Relaxed structures: Zr4IrCu3

In Zr4IrCu3, every Zr atom was replaced by Ti or Nb. Each began in the structure of Zr4IrCu3, and the atoms and the lattice relaxed within its symmetry.

Nb4IrCu3 (P4/mmm), held on the lattice of Zr4IrCu3, relaxed in PBEsol (VASP):
{"group": "P4/mmm", "cell": {"a": 6.47, "c": 3.244}, "sites": [["Cu", "1a", 0, 0, 0], ["Cu", "2f", 0, 0.5, 0], ["Ir", "1c", 0.5, 0.5, 0], ["Nb", "4k", 0.2506, 0.2506, 0.5]]}
